Relaxed structures: GaAlO3

The amount of Co in GaAlO3 was varied, by putting it in place of one Ga atom in cells of 40 and 20 atoms. In each cell the atoms and the lattice relaxed.

Co substituting for Ga in GaAlO3 (R32), 12.5% Co, relaxed in PBEsol (VASP):
{"group": "R3", "cell": {"a": 9.755, "c": 13.195}, "sites": [["Al", "3a", 0, 0, 0.1041], ["Al", "3a", 0, 0, 0.8974], ["Al", "9b", 0.1671, 0.3362, 0.2314], ["Al", "9b", 0.1671, 0.3353, 0.4367], ["Co", "3a", 0, 0, 0.594], ["Ga", "3a", 0, 0, 0.394], ["Ga", "9b", 0.0002, 0.5006, 0.6041], ["Ga", "9b", 0.0026, 0.5013, 0.3938], ["O", "9b", 0.0006, 0.3426, 0.4996], ["O", "9b", 0.0015, 0.8452, 0.5019], ["O", "9b", 0.0017, 0.647, 0.0017], ["O", "9b", 0.0082, 0.833, 0.8342], ["O", "9b", 0.0198, 0.1882, 0.3342], ["O", "9b", 0.1473, 0.0005, 0.0004], ["O", "9b", 0.165, 0.6737, 0.8342], ["O", "9b", 0.171, 0.4854, 0.3313]]}

Co substituting for Ga in GaAlO3 (R32), 25% Co, relaxed in PBEsol (VASP):
20
Lattice="2.4305 4.2097 0 2.4305 -4.2097 0 0 -2.8065 -8.7748" pbc="T T T"
Ga 2.43 -4.21 -7.932
Al 2.43 1.403 -7.408
O 1.668 -2.877 -6.587
O 4.087 -1.326 -6.587
O 1.536 -0.007 -6.587
Al 2.43 -1.403 -5.75
Ga 2.43 -4.21 -5.14
O 3.198 -2.634 -4.374
O 0.981 -1.453 -4.374
O 3.112 -0.123 -4.374
Co 2.43 1.403 -3.441
Al 2.43 -1.403 -3.088
O 1.519 -2.809 -2.229
O 4.104 -1.49 -2.229
O 1.669 0.089 -2.229
Al 2.43 -4.21 -1.375
Ga 2.43 1.403 -0.809
O 3.133 -2.968 -0.025
O 0.724 -1.229 -0.025
O 3.435 -0.013 -0.025
